Relaxed structures: ZnS

Films of ZnS with (001) faces were cut to different thicknesses. Each has the bulk's composition, and bare surfaces. The in-plane lattice was held at the bulk's, and all atoms relaxed.

The (001) surface of ZnS (P42/mnm), 3.8 Å film, relaxed in r2SCAN (VASP):
8
Lattice="6.5434 0 0 0 6.5434 0 0 0 14.9044" pbc="T T F"
S 2.077 2.077 6.323
S 4.466 4.466 6.323
Zn 4.248 2.296 7.032
Zn 2.296 4.248 7.032
Zn 0.976 0.976 7.872
Zn 5.567 5.567 7.872
S 5.349 1.194 8.582
S 1.194 5.349 8.582

The (001) surface of ZnS (P42/mnm), 3.8 Å film, relaxed in PBEsol (VASP):
8
Lattice="6.5197 0 0 0 6.5197 0 0 0 14.9044" pbc="T T F"
S 2.077 2.077 6.315
S 4.443 4.443 6.315
Zn 4.229 2.29 7.058
Zn 2.29 4.229 7.058
Zn 0.969 0.969 7.846
Zn 5.55 5.55 7.846
S 5.336 1.183 8.589
S 1.183 5.336 8.589

The (001) surface of ZnS (P42/mnm), 7.6 Å film, relaxed in r2SCAN (VASP):
16
Lattice="6.5434 0 0 0 6.5434 0 0 0 18.7131" pbc="T T F"
S 2.02 2.02 6.34
S 4.523 4.523 6.34
Zn 4.218 2.325 6.893
Zn 2.325 4.218 6.893
Zn 1.195 1.195 8.284
Zn 5.348 5.348 8.284
S 5.353 1.19 8.443
S 1.19 5.353 8.443
S 2.082 2.082 10.27
S 4.462 4.462 10.27
Zn 4.467 2.076 10.429
Zn 2.076 4.467 10.429
Zn 0.946 0.946 11.82
Zn 5.597 5.597 11.82
S 5.292 1.251 12.373
S 1.251 5.292 12.373

The (001) surface of ZnS (P42/mnm), 7.6 Å film, relaxed in PBEsol (VASP):
16
Lattice="6.5197 0 0 0 6.5197 0 0 0 18.7131" pbc="T T F"
S 2.015 2.015 6.351
S 4.505 4.505 6.351
Zn 4.202 2.318 6.923
Zn 2.318 4.202 6.923
Zn 1.199 1.199 8.294
Zn 5.32 5.32 8.294
S 5.346 1.174 8.45
S 1.174 5.346 8.45
S 2.086 2.086 10.263
S 4.434 4.434 10.263
Zn 4.459 2.061 10.419
Zn 2.061 4.459 10.419
Zn 0.942 0.942 11.79
Zn 5.578 5.578 11.79
S 5.275 1.245 12.362
S 1.245 5.275 12.362

The (001) surface of ZnS (P42/mnm), 11.4 Å film, relaxed in r2SCAN (VASP):
24
Lattice="6.5434 0 0 0 6.5434 0 0 0 22.5218" pbc="T T F"
S 2.016 2.016 6.326
S 4.527 4.527 6.326
Zn 4.218 2.325 6.854
Zn 2.325 4.218 6.854
Zn 1.194 1.194 8.28
Zn 5.349 5.349 8.28
S 5.35 1.193 8.413
S 1.193 5.35 8.413
S 2.047 2.047 10.274
Zn 4.419 2.124 10.334
Zn 2.124 4.419 10.334
S 4.496 4.496 10.274
Zn 1.147 1.147 12.187
S 5.319 1.224 12.248
S 1.224 5.319 12.248
Zn 5.396 5.396 12.187
S 2.079 2.079 14.109
S 4.465 4.465 14.109
Zn 4.466 2.078 14.242
Zn 2.078 4.466 14.242
Zn 0.947 0.947 15.668
Zn 5.597 5.597 15.668
S 5.288 1.256 16.196
S 1.256 5.288 16.196

The (001) surface of ZnS (P42/mnm), 11.4 Å film, relaxed in PBEsol (VASP):
24
Lattice="6.5197 0 0 0 6.5197 0 0 0 22.5218" pbc="T T F"
S 2.011 2.011 6.356
S 4.508 4.508 6.356
Zn 4.201 2.319 6.912
Zn 2.319 4.201 6.912
Zn 1.198 1.198 8.306
Zn 5.322 5.322 8.306
S 5.345 1.175 8.439
S 1.175 5.345 8.439
S 2.048 2.048 10.285
Zn 4.405 2.114 10.337
Zn 2.114 4.405 10.337
S 4.472 4.472 10.285
Zn 1.145 1.145 12.185
S 5.307 1.212 12.237
S 1.212 5.307 12.237
Zn 5.374 5.374 12.185
S 2.085 2.085 14.083
S 4.435 4.435 14.083
Zn 4.458 2.062 14.216
Zn 2.062 4.458 14.216
Zn 0.941 0.941 15.61
Zn 5.579 5.579 15.61
S 5.271 1.248 16.165
S 1.248 5.271 16.165

The (001) surface of ZnS (P42/mnm), 15.2 Å film, relaxed in r2SCAN (VASP):
32
Lattice="6.5434 0 0 0 6.5434 0 0 0 26.3306" pbc="T T F"
S 2.017 2.017 6.318
S 4.527 4.527 6.318
Zn 4.218 2.326 6.849
Zn 2.326 4.218 6.849
Zn 1.197 1.197 8.273
Zn 5.347 5.347 8.273
S 5.353 1.19 8.398
S 1.19 5.353 8.398
S 2.046 2.046 10.267
Zn 4.416 2.127 10.308
Zn 2.127 4.416 10.308
S 4.498 4.498 10.267
Zn 1.143 1.143 12.187
S 5.318 1.226 12.219
S 1.226 5.318 12.219
Zn 5.4 5.4 12.187
S 2.046 2.046 14.112
Zn 4.415 2.128 14.144
Zn 2.128 4.415 14.144
S 4.497 4.497 14.112
Zn 1.145 1.145 16.023
Zn 5.399 5.399 16.023
S 5.317 1.226 16.063
S 1.226 5.317 16.063
S 2.081 2.081 17.932
S 4.462 4.462 17.932
Zn 4.468 2.075 18.058
Zn 2.075 4.468 18.058
Zn 0.946 0.946 19.482
Zn 5.597 5.597 19.482
S 5.288 1.255 20.012
S 1.255 5.288 20.012

The (001) surface of ZnS (P42/mnm), 15.2 Å film, relaxed in PBEsol (VASP):
32
Lattice="6.5197 0 0 0 6.5197 0 0 0 26.3306" pbc="T T F"
S 2.011 2.011 6.355
S 4.509 4.509 6.355
Zn 4.201 2.319 6.906
Zn 2.319 4.201 6.906
Zn 1.199 1.199 8.306
Zn 5.321 5.321 8.306
S 5.345 1.175 8.434
S 1.175 5.345 8.434
S 2.045 2.045 10.289
Zn 4.403 2.117 10.327
Zn 2.117 4.403 10.327
S 4.475 4.475 10.289
Zn 1.142 1.142 12.196
S 5.306 1.214 12.225
S 1.214 5.306 12.225
Zn 5.378 5.378 12.196
S 2.046 2.046 14.105
Zn 4.402 2.118 14.134
Zn 2.118 4.402 14.134
S 4.474 4.474 14.105
Zn 1.143 1.143 16.003
S 5.305 1.215 16.041
S 1.215 5.305 16.041
Zn 5.377 5.377 16.003
S 2.085 2.085 17.897
S 4.435 4.435 17.897
Zn 4.459 2.061 18.024
Zn 2.061 4.459 18.024
Zn 0.941 0.941 19.425
Zn 5.578 5.578 19.425
S 5.271 1.249 19.975
S 1.249 5.271 19.975
